Monoclinic Cu3In5 from first principles

The starting structure is that of In (P6_3/mmc), with 3/8 of the In replaced by Cu in one ordered arrangement.

VASP relaxed the cell in PBEsol, with PBE PAW potentials (Cu, In_d), a 500 eV cutoff, Gaussian smearing of 0.1 eV. A copy was also relaxed with the machine-learned potential PET-OMat-S.

Computing times, on virtual CPUs of a shared server
Method | k-points | One run
PBEsol (VASP) | 7×12×5 | 3.5 min on 4 CPUs
PET-OMat-S | n/a | under 1 s on 1 CPU
One run is the wall time to compute the 8-atom cell from scratch, at fixed geometry with those k-points, plus any analysis of its bands, orbitals and charges, which differs between methods.

A machine-learned potential finds that this structure, once disturbed, distorts and gains at least 17 meV per atom. The density of states is a broadened average over interpolated bands, and can be 20% or more from the value at the Fermi level itself. The k-mesh alone can make changes of about 3% in the density of states, so its trend here is hardly resolved.

Monoclinic, Pm (No. 6), with a = 5.895 Å, b = 3.330 Å, c = 8.157 Å, β = 99.6°
Cu 1b (0.712, 1/2, 0.783), 1b (0.585, 1/2, 0.414), 1a (0.776, 0, 0.249)
In 1a (0.007, 0, 0.974), 1a (0.387, 0, 0.645), 1a (0.901, 0, 0.584), 1b (0.141, 1/2, 0.305), 1b (0.492, 1/2, 0.045)

Method | Formation energy (eV/atom) | Volume per atom (Å³) | Bulk modulus (GPa) | Density of states at E_F (states/eV per atom)
PBEsol | 0.078 | 19.73 | n/a | 0.35
PET-OMat-S | 0.073 | 20.69 | 48 | n/a

It has no band gap in PBEsol.

At 0 K, PET-OMat-S finds it unstable, with imaginary vibration in a supercell of 64 atoms (down to 37i cm⁻¹). In PBEsol it is unstable against its elements.